Relaxed structures: CaAgGa4

Films of CaAgGa4 were cut with (001) or (110) faces. Each has the bulk's composition, and bare surfaces. Indices refer to the conventional cell of the ordered crystal (C2/m). The in-plane lattice was held at the bulk's, and all atoms relaxed.

CaAgGa4 (C2/m), relaxed in r2SCAN+D3(BJ)-ATM:
{"group": "C2/m", "cell": {"a": 9.65, "b": 6.185, "c": 8.066, "beta": 104.63}, "sites": [["Ag", "4i", 0.0631, 0.5, 0.74], ["Ca", "4i", 0.2066, 0, 0.8098], ["Ga", "4g", 0, 0.2869, 0], ["Ga", "4i", 0.1624, 0, 0.1725], ["Ga", "8j", 0.1154, 0.2164, 0.4387]]}

The (001) surface of CaAgGa4 (C2/m), 15.5 Å film, relaxed in r2SCAN:
24
Lattice="5.7494 0.1531 0 -2.5285 5.1659 0 0 0 27.6571" pbc="T T F"
Ga 3.237 0.213 6.46
Ga 4.532 2.351 6.46
Ag 0.862 3.113 7.699
Ca -2.155 4.94 8.346
Ga 2.926 1.863 8.545
Ga -0.786 2.509 9.806
Ga 0.633 4.853 9.806
Ga 5.104 0.544 11.251
Ca 1.973 2.44 11.427
Ag -1.016 4.25 11.841
Ga -0.803 2.076 13.335
Ga 1.009 5.068 13.335
Ga 1.424 1.182 14.322
Ga 2.833 3.509 14.322
Ag -0.891 4.174 15.816
Ca 4.397 0.972 16.23
Ga 1.266 2.868 16.406
Ga 1.407 0.749 17.852
Ga 3.209 3.725 17.852
Ga 3.445 1.548 19.112
Ca 0.248 3.485 19.311
Ag 5.509 0.299 19.958
Ga 1.839 1.06 21.197
Ga 3.133 3.198 21.197

The (001) surface of CaAgGa4 (C2/m), 15.5 Å film, relaxed in PBEsol:
24
Lattice="5.8026 -0.0014 0 -2.69 5.1414 0 0 0 27.6571" pbc="T T F"
Ga 3.334 0.016 6.586
Ga 4.644 2.178 6.586
Ag 0.754 3.056 8.044
Ga 2.85 1.786 8.515
Ca -2.308 4.91 8.505
Ga -0.982 2.455 9.944
Ga 0.482 4.873 9.944
Ga 5.151 0.393 11.407
Ca 1.832 2.403 11.381
Ag -1.2 4.239 11.916
Ga -0.852 2.108 13.431
Ga 0.85 4.918 13.431
Ga 1.393 1.077 14.226
Ga 2.804 3.406 14.226
Ag -0.949 4.087 15.741
Ga 1.193 2.79 16.25
Ca 4.512 0.78 16.276
Ga 1.524 0.73 17.713
Ga 3.172 3.452 17.713
Ga 3.494 1.397 19.143
Ca 0.159 3.416 19.152
Ag 5.59 0.127 19.613
Ga 1.7 1.005 21.071
Ga 3.01 3.167 21.071

The (001) surface of CaAgGa4 (C2/m), 15.5 Å film, relaxed in r2SCAN+D3(BJ)-ATM:
24
Lattice="5.7296 0.1446 0 -2.5269 5.1443 0 0 0 27.6571" pbc="T T F"
Ga 3.222 0.203 6.486
Ga 4.516 2.34 6.486
Ag 0.869 3.088 7.736
Ca -2.153 4.918 8.383
Ga 2.927 1.842 8.575
Ga -0.78 2.501 9.837
Ga 0.625 4.821 9.837
Ga 5.087 0.534 11.268
Ca 1.969 2.422 11.439
Ag -1.027 4.236 11.867
Ga -0.803 2.066 13.343
Ga 1 5.043 13.343
Ga 1.418 1.176 14.314
Ga 2.817 3.488 14.314
Ag -0.885 4.15 15.79
Ca 4.375 0.965 16.218
Ga 1.257 2.853 16.389
Ga 1.395 0.741 17.82
Ga 3.193 3.709 17.82
Ga 3.418 1.545 19.082
Ca 0.24 3.469 19.274
Ag 5.475 0.299 19.921
Ga 1.828 1.046 21.171
Ga 3.123 3.184 21.171

The (110) surface of CaAgGa4 (C2/m), 10.2 Å film, relaxed in r2SCAN+D3(BJ)-ATM:
24
Lattice="8.0653 0.0444 0 -1.2479 5.5923 0 0 0 22.5123" pbc="T T F"
Ag 1.181 0.857 6.7
Ga 2.8 2.901 6.989
Ga 0.423 3.963 7.12
Ga 7.033 1.944 7.478
Ca 5.492 4.584 7.909
Ga 4.558 1.492 8.162
Ga 2.486 4.695 8.806
Ca 1.61 1.333 9.697
Ga -0.047 3.921 9.828
Ga 6.505 1.875 10.081
Ga 4.242 3.17 10.421
Ag 6.037 5.121 11.05
Ag 2.081 4.392 11.463
Ga 5.124 0.75 12.091
Ga 2.861 2.045 12.431
Ga 0.1 5.547 12.685
Ca -0.309 2.543 12.815
Ga 5.632 4.818 13.707
Ga 4.808 2.428 14.35
Ca 2.626 4.928 14.603
Ga 2.333 1.976 15.034
Ga -0.37 5.505 15.392
Ga 6.566 1.02 15.523
Ag 0.12 3.018 15.813
